Computed properties of Zn4TeO7 (F-43m)

Zn4TeO7 was modelled from Hg4TeO7 (F-43m; itself made from Be4TeO7 by substitution) by replacing Hg by Zn.

The geometry is from LDA (GPAW, 800 eV cutoff) under symmetry constraints. Values from the machine-learned potential SevenNet-l3i5 follow a separate relaxation.

Computing times, on virtual CPUs of a shared server
Method | k-points | One run
LDA (GPAW) | 6×6×6 | 3.2 min on 2 CPUs
SevenNet-l3i5 | n/a | 1.3 s on 1 CPU
One run is the wall time to compute the 12-atom cell from scratch, at fixed geometry with those k-points, plus any analysis of its bands, orbitals and charges, which differs between methods.

Spin-orbit coupling is left out of the properties listed below, though the crystal holds Te.

The crystal is cubic (F-43m). Its primitive cell in extended XYZ format, in Å:
12
Lattice="0 4.2152 4.2152 4.2152 0 4.2152 4.2152 4.2152 0" pbc="T T T"
O 6.323 6.323 6.323
O 4.215 6.491 4.215
O 1.939 4.215 4.215
O 6.491 4.215 4.215
O 4.215 1.939 4.215
O 4.215 4.215 6.491
O 4.215 4.215 1.939
Te 0 0 0
Zn 5.258 3.172 3.172
Zn 3.172 5.258 3.172
Zn 5.258 5.258 5.258
Zn 3.172 3.172 5.258

Zn has 4 O at 1.84 to 1.92 Å; Te has 6 O at 1.94 Å.

Band gap (eV): LDA gives 0.03
Formation energy (eV/atom): LDA gives −1.534, SevenNet-l3i5 gives −1.204
Volume per atom (Å³): LDA gives 12.48, SevenNet-l3i5 gives 13.78
Bulk modulus (GPa): SevenNet-l3i5 gives 126

The LDA gap is so narrow that the bands may be crossed or inverted. In VASP, LDA gives a volume per atom of 12.77 Å³.

At 0 K, SevenNet-l3i5 finds no imaginary vibration at the zone centre.